Relaxed structures: TiTa2Nb3Ru6

One point defect at a time was put into TiTa2Nb3Ru6: Ti-on-Nb antisite (next to 1 Nb, 8 Ru, 1 Ta and 4 Ti); Ta vacancy (next to 1 Nb, 8 Ru, 4 Ta and 1 Ti). The perfect cell has 24 atoms. Its lattice was held, and the atoms relaxed.

TiTa2Nb3Ru6 (I4mm), relaxed in r2SCAN (VASP):
{"group": "I4mm", "cell": {"a": 4.328, "c": 20.083}, "sites": [["Nb", "2a", 0, 0, 0.0006], ["Nb", "2a", 0, 0, 0.1671], ["Nb", "2a", 0, 0, 0.5019], ["Ru", "4b", 0, 0.5, 0.094], ["Ru", "4b", 0, 0.5, 0.2491], ["Ru", "4b", 0, 0.5, 0.4074], ["Ta", "2a", 0, 0, 0.3317], ["Ta", "2a", 0, 0, 0.831], ["Ti", "2a", 0, 0, 0.6668]]}

TiTa2Nb3Ru6 (I4mm), relaxed in PBEsol (Quantum ESPRESSO):
{"group": "I4mm", "cell": {"a": 4.291, "c": 19.953}, "sites": [["Nb", "2a", 0, 0, 0.0009], ["Nb", "2a", 0, 0, 0.167], ["Nb", "2a", 0, 0, 0.5021], ["Ru", "4b", 0, 0.5, 0.0928], ["Ru", "4b", 0, 0.5, 0.2485], ["Ru", "4b", 0, 0.5, 0.409], ["Ta", "2a", 0, 0, 0.3317], ["Ta", "2a", 0, 0, 0.831], ["Ti", "2a", 0, 0, 0.6667]]}

A neutral Ti-on-Nb antisite (next to 1 Nb, 8 Ru, 1 Ta and 4 Ti) in TiTa2Nb3Ru6 (I4mm), 24-atom cell, relaxed in r2SCAN (VASP):
24
Lattice="-4.3276 4.3276 0 -4.3276 -4.3276 0 2.1638 2.1638 10.0417" pbc="T T T"
Ru -4.327 -2.159 1.858
Ru -6.486 0 1.858
Ru -2.169 0 1.858
Ru -4.328 2.159 1.858
Ta -2.164 -2.164 3.396
Ta -4.328 0 3.408
Ta 0 0 3.398
Ta -2.164 2.164 3.393
Ru -2.163 0.006 5.047
Ru -4.321 2.164 5.047
Ru -0.006 2.163 5.047
Ru -2.164 4.321 5.047
Nb -2.164 -2.164 6.707
Ti -4.328 0 6.693
Ti 0 0 6.692
Ti -2.164 2.164 6.673
Ru -2.164 0.022 8.149
Ru -4.306 2.164 8.149
Ru -0.022 2.164 8.149
Ru -2.164 4.306 8.149
Nb -2.164 -2.164 10.009
Nb -4.328 0 9.994
Nb 0 0 9.995
Nb -2.164 2.164 10.011

A neutral Ti-on-Nb antisite (next to 1 Nb, 8 Ru, 1 Ta and 4 Ti) in TiTa2Nb3Ru6 (I4mm), 24-atom cell, relaxed in PBEsol (Quantum ESPRESSO):
24
Lattice="-4.2912 4.2912 0 -4.2912 -4.2912 0 2.1456 2.1456 9.9764" pbc="T T T"
Ru -4.291 -2.141 1.815
Ru -6.432 0.001 1.815
Ru -2.15 -0.001 1.815
Ru -4.292 2.141 1.815
Ta -2.146 -2.146 3.378
Ta -4.291 0 3.385
Ta 0 0 3.375
Ta -2.146 2.146 3.37
Ru -2.145 0.008 5.03
Ru -4.283 2.146 5.03
Ru -0.008 2.145 5.03
Ru -2.146 4.283 5.03
Ti 0 0 6.65
Ti -2.146 2.146 6.631
Nb -2.146 -2.146 6.664
Ti -4.291 0 6.65
Ru -2.146 0.023 8.114
Ru -4.268 2.145 8.114
Ru -0.023 2.146 8.114
Ru -2.145 4.268 8.114
Nb -2.146 -2.146 9.937
Nb -4.291 0 9.925
Nb 0 0 9.926
Nb -2.146 2.146 9.943

A neutral Ta vacancy (next to 1 Nb, 8 Ru, 4 Ta and 1 Ti) in TiTa2Nb3Ru6 (I4mm), 24-atom cell, relaxed in r2SCAN (VASP):
23
Lattice="-4.3276 4.3276 0 -4.3276 -4.3276 0 2.1638 2.1638 10.0417" pbc="T T T"
Nb 0 0 0.047
Nb -4.328 0 0.12
Ru -4.33 -2.188 1.806
Ru -6.516 -0.002 1.806
Ru -2.14 0.002 1.806
Ru -4.326 2.188 1.806
Ta -2.164 -2.164 3.368
Ta -4.328 0 3.367
Ta -2.164 2.164 3.374
Ru -2.159 0.002 5.032
Ru -4.326 2.168 5.032
Ru -0.002 2.159 5.032
Ru -2.168 4.326 5.032
Ti -4.328 0 6.586
Ti 0 0 6.641
Nb -2.164 -2.164 6.664
Nb -2.164 2.164 6.684
Ru -2.161 -0.007 8.219
Ru -4.335 2.167 8.219
Ru 0.007 2.161 8.219
Ru -2.167 4.335 8.219
Nb -4.328 0 10.014
Nb 0 0 10.017

A neutral Ta vacancy (next to 1 Nb, 8 Ru, 4 Ta and 1 Ti) in TiTa2Nb3Ru6 (I4mm), 24-atom cell, relaxed in PBEsol (Quantum ESPRESSO):
23
Lattice="-4.2912 4.2912 0 -4.2912 -4.2912 0 2.1456 2.1456 9.9764" pbc="T T T"
Nb 0 0 0.027
Nb -4.291 0 0.115
Ru -4.293 -2.179 1.79
Ru -6.47 -0.002 1.79
Ru -2.112 0.002 1.79
Ru -4.289 2.179 1.79
Ta -2.146 -2.146 3.348
Ta -4.291 0 3.341
Ta -2.146 2.146 3.354
Ru -2.134 0.001 4.996
Ru -0.001 2.134 4.996
Ru -4.29 2.158 4.996
Ru -2.158 4.29 4.996
Ti -4.291 0 6.544
Nb -2.146 -2.146 6.615
Ti 0 0 6.611
Nb -2.146 2.146 6.634
Ru -2.143 -0.006 8.176
Ru -4.297 2.148 8.176
Ru 0.006 2.143 8.176
Ru -2.148 4.297 8.176
Nb -4.291 0 9.955
Nb 0 0 9.959
